Relaxed structures: CdSnO2

In CdSnO2 at 9 GPa, every Cd atom was replaced by Mg, Zn or Ge. Each began in the structure of CdSnO2, and the atoms and the lattice relaxed at 9 GPa within its symmetry.

MgSnO2 (P21/m), at 9 GPa, relaxed in PBE+D3(BJ) (VASP):
{"group": "P2_1/m", "cell": {"a": 4.67, "b": 3.332, "c": 7.004, "beta": 97.07}, "sites": [["Mg", "2e", 0.442, 0.75, 0.3447], ["O", "2e", 0.1507, 0.75, 0.1193], ["O", "2e", 0.2624, 0.25, 0.4294], ["Sn", "2e", 0.0924, 0.75, 0.7948]]}

ZnSnO2 (P21/m), at 9 GPa, relaxed in PBE+D3(BJ) (VASP):
{"group": "P2_1/m", "cell": {"a": 4.62, "b": 3.253, "c": 7.104, "beta": 95.96}, "sites": [["O", "2e", 0.1675, 0.75, 0.1121], ["O", "2e", 0.2635, 0.25, 0.4205], ["Sn", "2e", 0.0842, 0.75, 0.7947], ["Zn", "2e", 0.4848, 0.75, 0.3322]]}

GeSnO2 (P21/m), at 9 GPa, relaxed in PBE+D3(BJ) (VASP):
{"group": "P2_1/m", "cell": {"a": 5.36, "b": 3.825, "c": 5.46, "beta": 101.29}, "sites": [["Ge", "2e", 0.4923, 0.25, 0.7387], ["O", "2e", 0.1384, 0.75, 0.138], ["O", "2e", 0.4094, 0.25, 0.3677], ["Sn", "2e", 0.0151, 0.75, 0.735]]}
